Relaxed structures from a DFT study of GaAs (F-43m) with Al on 6.25% of the Ga sites (1.4×10²¹ cm⁻³); periodic array of neutral dopants, at the undoped r2SCAN lattice

They can include metastable forms, forms that only their symmetry keeps from distorting, and reference structures, such as a clean host or a free molecule. Many lattices were held, and may come from another functional.

A doped cell at another concentration (1 Al, 32 As and 31 Ga atoms), relaxed in r2SCAN on the undoped crystal's lattice:
64
Lattice="11.336 0 0 0 11.336 0 0 0 11.336" pbc="T T T"
Ga 2.835 2.831 0.004
Ga 8.5 8.497 0.003
As 1.416 1.413 1.416
As 7.085 1.417 1.414
As 4.252 4.25 1.417
As 9.92 4.249 1.415
As 1.417 7.084 1.416
As 7.084 7.081 1.417
As 4.251 9.918 1.416
As 9.921 9.917 1.414
Ga 2.837 0.001 2.834
Ga 0 2.833 2.833
Ga 5.669 2.833 2.833
Ga 2.835 5.668 2.833
Ga 8.505 5.667 2.833
Ga 5.668 8.501 2.833
Ga 11.334 8.499 2.834
Ga 8.502 11.333 2.829
As 9.92 1.414 4.249
As 7.09 4.247 4.249
As 1.417 4.25 4.249
As 1.419 9.916 4.249
As 7.086 9.919 4.248
As 4.252 1.416 4.251
As 4.253 7.083 4.251
As 9.92 7.083 4.251
Ga 5.671 0 5.666
Ga 2.833 2.833 5.666
Ga 8.506 2.829 5.669
Ga 0.002 5.666 5.666
Ga 5.674 5.665 5.665
Ga 2.836 8.5 5.668
Ga 8.504 8.504 5.666
Ga 0.003 11.333 5.665
As 1.418 1.416 7.083
As 7.087 1.414 7.085
As 4.253 4.249 7.082
As 9.921 4.249 7.084
As 1.42 7.08 7.084
As 7.087 7.085 7.083
As 4.254 9.918 7.082
As 9.922 9.917 7.085
Ga 5.668 2.831 8.501
Ga 11.335 2.832 8.501
Ga 2.837 5.662 8.502
Ga 8.505 5.668 8.499
Ga 0.005 8.497 8.5
Ga 5.669 8.5 8.501
Ga 2.837 11.333 8.497
Ga 8.504 11.334 8.501
As 4.25 1.416 9.918
As 9.921 1.414 9.92
As 1.419 4.247 9.918
As 7.085 4.251 9.916
As 4.252 7.082 9.918
As 9.92 7.084 9.919
As 1.417 9.919 9.918
As 7.087 9.916 9.918
Ga 8.5 2.834 11.332
Ga 0.002 5.666 11.334
Ga 5.668 5.665 11.334
Ga 2.836 8.499 11.333
Al 0.001 11.333 11.334
Ga 5.668 11.334 11.333

A doped cell (AlGa15As16), relaxed in r2SCAN on the undoped crystal's lattice:
{"group": "I-43m", "cell": {"a": 11.336}, "sites": [["Al", "2a", 0, 0, 0], ["As", "8c", 0.1249, 0.1249, 0.1249], ["As", "24g", 0.125, 0.125, 0.625], ["Ga", "6b", 0, 0, 0.5], ["Ga", "24g", 0.0001, 0.25, 0.25]]}
